Relaxed structures: BaInVF6

One point defect at a time was put into BaInVF6: F vacancy (site 1 of 2); He interstitial. The perfect cell has 27 atoms. Its lattice was held, and the atoms relaxed.

BaInVF6 (P3m1), spin-polarized, relaxed in r2SCAN:
{"group": "P3m1", "cell": {"a": 5.806, "c": 4.631}, "sites": [["Ba", "1a", 0, 0, 0.0045], ["F", "3d", 0.3313, 0.1657, 0.5308], ["F", "3d", 0.5078, 0.0155, 0.0828], ["In", "1b", "1/3", "2/3", 0.5386], ["V", "1c", "2/3", "1/3", 0.3197]]}

BaInVF6 (P3m1), spin-polarized, relaxed in PBEsol:
{"group": "P3m1", "cell": {"a": 5.75, "c": 4.608}, "sites": [["Ba", "1a", 0, 0, 0.0078], ["F", "3d", 0.3307, 0.1653, 0.5316], ["F", "3d", 0.5074, 0.0147, 0.0783], ["In", "1b", "1/3", "2/3", 0.5491], ["V", "1c", "2/3", "1/3", 0.3169]]}

BaInVF6 (P3m1), spin-polarized, relaxed in r2SCAN+D3(BJ):
{"group": "P3m1", "cell": {"a": 5.784, "c": 4.591}, "sites": [["Ba", "1a", 0, 0, 0.0089], ["F", "3d", 0.3306, 0.1653, 0.5306], ["F", "3d", 0.5075, 0.0149, 0.0783], ["In", "1b", "1/3", "2/3", 0.5507], ["V", "1c", "2/3", "1/3", 0.3172]]}

A neutral F vacancy (site 1 of 2) in BaInVF6 (P3m1), 27-atom cell, spin-polarized, relaxed in r2SCAN:
26
Lattice="-2.9029 -5.028 4.6307 5.8059 0 4.6307 -2.9029 5.028 4.6307" pbc="T T T"
F -1.492 2.449 4.103
F 2.834 -0.04 4.237
F -1.345 -2.523 4.315
Ba -2.794 4.945 4.627
Ba -0.087 -0.055 4.653
In -3.021 -1.757 6.502
F 4.353 0.709 6.702
F 1.412 0.822 6.684
F -1.471 0.882 6.777
F -2.95 3.353 6.82
In 2.878 -1.629 6.862
In 0.065 3.486 6.888
F -1.644 -3.979 7.048
F -0.172 -1.54 7.207
V 2.918 1.658 7.626
V 0.103 -3.385 7.815
V -2.892 1.682 7.793
F 1.544 2.572 8.721
F 2.851 0.055 8.802
F 1.628 -2.694 8.908
F -1.509 2.525 8.899
F -2.853 0.161 8.967
Ba 0.018 0.253 9.251
F 0.038 -1.767 11.115
F -1.375 0.58 11.548
F 1.448 0.816 11.472

A neutral F vacancy (site 1 of 2) in BaInVF6 (P3m1), 27-atom cell, spin-polarized, relaxed in PBEsol:
26
Lattice="-2.8749 -4.9795 4.6075 5.7499 0 4.6075 -2.8749 4.9795 4.6075" pbc="T T T"
F -1.448 2.458 4.066
F 2.829 0.003 4.235
F -1.322 -2.479 4.337
Ba -0.101 -0.049 4.588
In -2.996 -1.657 6.507
F 4.31 0.685 6.671
F 1.372 0.799 6.651
F -1.441 0.863 6.731
In 2.895 -1.603 6.765
F -2.897 3.34 6.78
In 0.042 3.38 6.776
F -1.608 -3.938 7.025
F -0.248 -1.565 7.24
V 2.884 1.649 7.589
V 0.107 -3.366 7.766
V -2.857 1.668 7.783
F 1.536 2.558 8.699
F 1.604 -2.691 8.822
F 2.834 0.078 8.783
F -2.816 0.103 8.928
F -1.473 2.507 8.9
Ba -5.639 -0.056 9.206
Ba 0.022 0.26 9.2
F -0.009 -1.778 11.005
F 1.412 0.804 11.423
F -1.37 0.557 11.5

A neutral F vacancy (site 1 of 2) in BaInVF6 (P3m1), 27-atom cell, spin-polarized, relaxed in r2SCAN+D3(BJ):
26
Lattice="-2.8922 -5.0094 4.5908 5.7843 0 4.5908 -2.8922 5.0094 4.5908" pbc="T T T"
F -1.483 2.439 4.102
F 2.827 -0.039 4.21
F -1.351 -2.527 4.293
Ba -0.089 -0.056 4.599
In -3.003 -1.747 6.434
F 4.337 0.71 6.648
F 1.411 0.816 6.632
In 2.873 -1.615 6.747
F -1.451 0.881 6.727
F -2.935 3.345 6.763
In 0.065 3.465 6.81
F -1.634 -3.988 6.961
F -0.17 -1.54 7.084
V 2.907 1.654 7.585
V 0.094 -3.369 7.738
V -2.881 1.674 7.735
F 1.525 2.555 8.677
F 1.59 -2.645 8.844
F 2.848 0.05 8.75
F -1.504 2.514 8.843
F -2.841 0.144 8.898
Ba -5.679 -0.074 9.161
Ba 0.024 0.224 9.153
F 0.029 -1.741 11.054
F -1.359 0.598 11.444
F 1.448 0.813 11.363

A neutral He interstitial in BaInVF6 (P3m1), 27-atom cell, spin-polarized, relaxed in r2SCAN:
{"group": "R3", "cell": {"a": 10.056, "c": 13.892}, "sites": [["Ba", "9b", 0.0006, 0.3311, 0.6653], ["F", "9b", 0.0005, 0.8415, 0.9806], ["F", "9b", 0.0017, 0.8397, 0.627], ["F", "9b", 0.0059, 0.1711, 0.157], ["F", "9b", 0.1596, 0.4923, 0.5032], ["F", "9b", 0.1623, 0.1582, 0.304], ["F", "9b", 0.1678, 0.4975, 0.1472], ["He", "3a", 0, 0, 0.7374], ["In", "9b", 0.0046, 0.6678, 0.8217], ["V", "3a", 0, 0, 0.2265], ["V", "3a", 0, 0, 0.5483], ["V", "3a", 0, 0, 0.9026]]}

A neutral He interstitial in BaInVF6 (P3m1), 27-atom cell, spin-polarized, relaxed in PBEsol:
{"group": "R3", "cell": {"a": 9.959, "c": 13.823}, "sites": [["Ba", "9b", 0.001, 0.3343, 0.3308], ["F", "9b", 0.0007, 0.8412, 0.9817], ["F", "9b", 0.0012, 0.8372, 0.6273], ["F", "9b", 0.0053, 0.1708, 0.1571], ["F", "9b", 0.1596, 0.492, 0.5027], ["F", "9b", 0.1625, 0.1584, 0.3057], ["F", "9b", 0.1669, 0.4973, 0.148], ["He", "3a", 0, 0, 0.7359], ["In", "9b", 0.0043, 0.6688, 0.8182], ["V", "3a", 0, 0, 0.228], ["V", "3a", 0, 0, 0.5502], ["V", "3a", 0, 0, 0.9035]]}

A neutral He interstitial in BaInVF6 (P3m1), 27-atom cell, spin-polarized, relaxed in r2SCAN+D3(BJ):
{"group": "R3", "cell": {"a": 10.019, "c": 13.772}, "sites": [["Ba", "9b", 0.0002, 0.3303, 0.6643], ["F", "9b", 0.0005, 0.8412, 0.9812], ["F", "9b", 0.0016, 0.8391, 0.6282], ["F", "9b", 0.0056, 0.1713, 0.157], ["F", "9b", 0.1592, 0.492, 0.5025], ["F", "9b", 0.1625, 0.1587, 0.3054], ["F", "9b", 0.1672, 0.4969, 0.1477], ["He", "3a", 0, 0, 0.7377], ["In", "9b", 0.0048, 0.6678, 0.819], ["V", "3a", 0, 0, 0.2273], ["V", "3a", 0, 0, 0.5491], ["V", "3a", 0, 0, 0.9026]]}
